Relaxed structures from a DFT study of Pb on Zn's site in ZnInGaO4 (R3m)

They can include metastable forms and reference structures, such as a clean host or a free molecule. Learned potentials proposed many of the starting structures, and made any amorphous part.

A periodic cell (Ga9In9O36PbZn8, charge +2), relaxed in DD-RSH-CAM:
63
Lattice="-4.966 -8.6013 0 4.966 -8.6013 0 -1.6553 -4.7785 8.5883" pbc="T T T"
Zn -0.011 -11.463 0.003
Pb -4.962 -8.604 0.028
O 0 -15.228 0.547
O 3.254 -9.589 0.547
O -1.655 -12.417 0.58
O 1.647 -12.42 0.579
O -3.254 -9.592 0.555
O -0.005 -9.562 0.58
O -1.662 -6.693 0.573
O 1.658 -6.693 0.556
O -0.001 -3.817 0.573
O 0.003 -17.204 2.376
O -1.642 -14.337 2.485
O 1.64 -14.341 2.515
Ga -1.652 -12.421 2.545
Ga 1.648 -12.42 2.537
O -3.309 -11.455 2.512
O 0.001 -11.469 2.522
O 3.308 -11.451 2.512
Ga -0.001 -9.562 2.545
O -1.666 -8.61 2.51
O 1.664 -8.611 2.487
Ga -1.655 -6.692 2.532
Ga 1.663 -6.694 2.518
O 0.006 -5.737 2.519
Ga 0.002 -3.822 2.531
Ga -0.008 -15.252 2.605
Ga -3.275 -9.578 2.631
Ga 3.273 -9.569 2.606
O -1.629 -18.119 4.488
O -3.281 -15.308 4.456
O -0.022 -15.334 4.487
O -4.979 -12.422 4.476
O -1.663 -12.432 4.483
O 1.672 -12.433 4.48
O -3.342 -9.539 4.514
O 0.003 -9.547 4.483
O -1.663 -6.681 4.477
In 0.04 -5.757 5.442
In 1.619 -14.355 5.471
In -0.006 -11.464 5.528
In 3.31 -11.427 5.473
In -0.006 -17.198 5.623
In -1.667 -14.335 5.551
In -3.312 -11.474 5.552
In -1.651 -8.597 5.553
In 1.65 -8.591 5.551
O -1.669 -16.238 6.608
O -3.337 -13.386 6.583
O 0.009 -13.384 6.574
O -4.982 -10.53 6.598
O -1.662 -10.508 6.591
O 1.664 -10.517 6.574
O -3.303 -7.621 6.598
O -0.007 -7.618 6.583
O -1.654 -4.778 6.568
Zn -0.091 -13.354 8.544
Zn 1.586 -10.448 8.545
Zn -3.231 -13.355 8.552
Zn -4.903 -10.457 8.564
Zn -1.658 -10.512 8.577
Zn -3.328 -7.728 8.565
Zn 0.017 -7.727 8.551

A periodic cell (Ga9In9O36PbZn8, charge +1, net moment 1 μB), relaxed in DD-RSH-CAM:
63
Lattice="-4.966 -8.6013 0 4.966 -8.6013 0 -1.6553 -4.7785 8.5883" pbc="T T T"
Zn -0.013 -11.463 0.01
O 0 -15.145 0.604
O -1.661 -12.425 0.571
O 1.654 -12.427 0.572
O -3.2 -9.623 0.601
O -0.004 -9.554 0.571
O 3.18 -9.633 0.604
O -1.666 -6.691 0.565
O 1.658 -6.694 0.553
O -0.006 -3.816 0.565
O -0.001 -17.203 2.419
O -1.664 -14.331 2.517
Ga -1.658 -12.422 2.538
Ga 1.644 -12.419 2.519
O -3.306 -11.468 2.519
O -0.009 -11.464 2.486
O 3.311 -11.469 2.549
Ga -0.004 -9.557 2.538
O -1.654 -8.607 2.517
O 1.646 -8.597 2.519
Ga -1.654 -6.699 2.519
Ga 1.658 -6.693 2.519
O 0.005 -5.738 2.51
Ga 0.007 -3.821 2.519
Ga -0.011 -15.256 2.58
O 1.655 -14.337 2.551
Ga -3.281 -9.576 2.597
Ga 3.273 -9.567 2.58
O -4.943 -12.414 4.45
O 1.623 -12.407 4.448
O -1.653 -6.718 4.45
O -1.642 -18.119 4.478
O -3.289 -15.305 4.466
O -0.029 -15.325 4.479
O -1.655 -12.426 4.483
O 0 -9.559 4.483
O -3.333 -9.545 4.498
In 1.626 -14.35 5.422
In 3.307 -11.437 5.423
In 0.029 -5.752 5.427
In -1.666 -14.333 5.549
In -3.312 -11.472 5.537
In -0.008 -11.464 5.537
In -1.653 -8.6 5.539
In 1.647 -8.595 5.548
In -0.007 -17.2 5.596
O -1.66 -4.775 6.384
O -1.666 -16.242 6.607
O -3.333 -13.383 6.578
O 0.011 -13.388 6.567
O -4.985 -10.527 6.578
O -1.667 -10.507 6.592
O 1.667 -10.518 6.568
O -3.309 -7.623 6.578
O -0.008 -7.625 6.578
Zn -0.071 -13.367 8.543
Pb 3.302 -13.38 8.535
Zn -4.925 -10.469 8.549
Zn 1.607 -10.461 8.545
Zn -3.254 -13.368 8.554
Zn -1.659 -10.513 8.577
Zn -3.33 -7.706 8.55
Zn 0.017 -7.703 8.553

A periodic cell (Ga9In9O36PbZn8), relaxed in DD-RSH-CAM:
63
Lattice="-4.966 -8.6013 0 4.966 -8.6013 0 -1.6553 -4.7785 8.5883" pbc="T T T"
Zn 0.007 -11.462 0.04
Zn 0.017 -5.732 0.02
O -1.657 -12.421 0.574
O 1.691 -12.433 0.585
O -3.164 -9.631 0.627
O 0.008 -9.54 0.574
O -1.66 -6.683 0.572
O 1.687 -6.698 0.558
O 0.002 -3.805 0.571
O 0.03 -15.008 0.685
O 3.091 -9.704 0.683
O 0 -17.191 2.449
O -0.001 -11.456 2.45
Ga -1.647 -12.416 2.542
Ga 1.662 -12.415 2.515
O -3.285 -11.468 2.524
Ga 0.007 -9.551 2.541
O -1.633 -8.605 2.521
Ga -1.632 -6.705 2.521
Ga 1.671 -6.687 2.536
O 0.026 -5.736 2.487
Ga 0.035 -3.817 2.521
Ga 0.002 -15.237 2.574
O -1.677 -14.316 2.569
O 1.699 -14.33 2.645
O 3.338 -11.491 2.639
Ga -3.274 -9.566 2.567
Ga 3.275 -9.568 2.573
O 1.638 -8.575 2.572
O -4.866 -12.413 4.436
O 1.578 -12.365 4.431
O -1.603 -6.765 4.435
O -1.636 -18.109 4.481
O -3.275 -15.299 4.493
O -0.024 -15.315 4.482
O -1.629 -12.409 4.494
O 0.01 -9.57 4.494
O -3.312 -9.544 4.487
In 1.657 -14.341 5.358
In 3.326 -11.449 5.362
In 0.045 -5.749 5.439
In -3.288 -11.466 5.538
In -1.635 -8.604 5.539
In 0.011 -17.197 5.584
In -1.647 -14.326 5.564
In 0.007 -11.46 5.571
In 1.661 -8.595 5.562
O -1.647 -4.773 6.217
O -1.641 -16.243 6.624
O -3.307 -13.374 6.593
O 0.032 -13.39 6.573
O -4.968 -10.522 6.564
O -1.655 -10.5 6.615
O 1.692 -10.514 6.575
O -3.293 -7.62 6.563
O 0.009 -7.633 6.592
Pb 3.262 -13.339 8.49
Zn -4.923 -10.47 8.534
Zn -3.316 -7.685 8.535
Zn -3.319 -19.059 8.555
Zn -4.935 -16.271 8.572
Zn -3.264 -13.378 8.573
Zn -0.042 -13.383 8.551
